Relaxed structures: Zn3S2Se

The amount of Cl in Zn3S2Se was varied, by putting it in place of one S atom (site 2 of 4) in cells of 36 and 12 atoms. In each cell the atoms and the lattice relaxed.

Cl substituting for S (site 2 of 4) in Zn3S2Se (R3m), 8.33% Cl, relaxed in r2SCAN (VASP):
36
Lattice="-5.8536 -3.3796 0.0005 0.0014 -6.7616 0.0002 1.95 1.1258 19.1386" pbc="T T T"
Zn -3.912 -6.767 0.19
Zn -1.96 -3.379 0.188
Zn -0.003 -0.008 0.187
S -1.957 -5.638 0.885
S -3.91 -2.257 0.896
S -0.007 -2.259 0.896
Zn -1.966 -5.643 3.239
Zn -3.919 -2.263 3.243
Zn -0.016 -2.263 3.243
S -1.963 -7.894 3.967
S -3.914 -4.515 3.967
S -0.012 -4.515 3.967
Zn -3.891 -4.501 6.31
Zn 0.012 -4.501 6.31
Zn -1.941 -1.12 6.309
S -1.941 -5.629 7.057
S -3.894 -2.248 7.057
S 0.009 -2.249 7.057
Zn -1.955 -5.637 9.38
Zn -3.887 -2.259 9.38
Zn 0.003 -2.237 9.38
Se -3.907 -6.764 10.301
Se 0.005 -6.748 10.303
Se -1.937 -3.384 10.303
Zn -3.755 -6.676 12.732
Zn -2.097 -3.292 12.732
Zn 0.004 -0.171 12.732
S -1.948 -7.886 13.579
S -3.899 -4.507 13.579
Cl 0 -4.508 13.6
Zn -3.896 -4.502 15.922
Zn -1.944 -1.124 15.921
Zn 0.001 -4.508 16.127
Se -1.972 -5.647 16.834
Se -3.877 -2.263 16.832
Se 0.005 -2.227 16.831

Cl substituting for S (site 2 of 4) in Zn3S2Se (R3m), 8.33% Cl, relaxed in PBEsol (VASP):
36
Lattice="-5.822 -3.3613 0.0005 0.0005 -6.7235 0.0003 1.9393 1.1197 19.0372" pbc="T T T"
Zn -3.891 -6.729 0.192
Zn -1.947 -3.36 0.19
Zn -0.002 -0.007 0.19
S -1.946 -5.606 0.883
S -3.887 -2.244 0.894
S -0.006 -2.245 0.894
Zn -1.947 -5.606 3.224
Zn -3.888 -2.245 3.231
Zn -0.006 -2.245 3.231
S -1.946 -7.846 3.949
S -3.886 -4.486 3.949
S -0.006 -4.486 3.95
Zn -1.937 -7.841 6.282
Zn -3.877 -4.48 6.282
Zn 0.003 -4.481 6.284
S -1.937 -5.601 7.021
S -3.878 -2.239 7.02
S 0.003 -2.239 7.02
Zn -1.951 -5.609 9.331
Zn -3.861 -2.249 9.33
Zn 0.004 -2.22 9.33
Se -3.891 -6.729 10.245
Se 0.004 -6.706 10.247
Se -1.923 -3.367 10.247
Zn -3.737 -6.64 12.66
Zn -2.078 -3.279 12.663
Zn 0.002 -0.161 12.663
S -3.879 -4.481 13.502
Cl -0.001 -4.483 13.519
S -1.939 -1.119 13.502
Zn -3.881 -4.482 15.83
Zn -1.94 -1.12 15.829
Zn -0.002 -4.484 16.021
Se -1.965 -5.617 16.746
Se -3.859 -2.254 16.744
Se 0 -2.215 16.744

Cl substituting for S (site 2 of 4) in Zn3S2Se (R3m), 25% Cl, relaxed in r2SCAN (VASP):
12
Lattice="1.941 3.3619 0 -1.941 3.3619 0 0 -2.2413 20.0063" pbc="T T T"
Zn 0 0 0.315
S 0 4.483 1.034
Zn 0 4.483 3.386
S 0 2.241 4.108
Zn 0 2.241 6.467
S 0 4.483 7.195
Zn 0 4.483 9.541
Se 0 0 10.453
Zn 0 0 13.035
Cl 0 2.241 14.658
Zn 0 2.241 16.99
Se 0 4.483 17.846

Cl substituting for S (site 2 of 4) in Zn3S2Se (R3m), 25% Cl, relaxed in PBEsol (VASP):
12
Lattice="1.9333 3.3485 0 -1.9333 3.3485 0 0 -2.2324 19.8028" pbc="T T T"
Zn 0 0 0.306
S 0 4.465 1.016
Zn 0 4.465 3.358
S 0 2.232 4.07
Zn 0 2.232 6.417
S 0 4.465 7.138
Zn 0 4.465 9.467
Se 0 0 10.385
Zn 0 0 12.931
Cl 0 2.232 14.448
Zn 0 2.232 16.784
Se 0 4.465 17.642
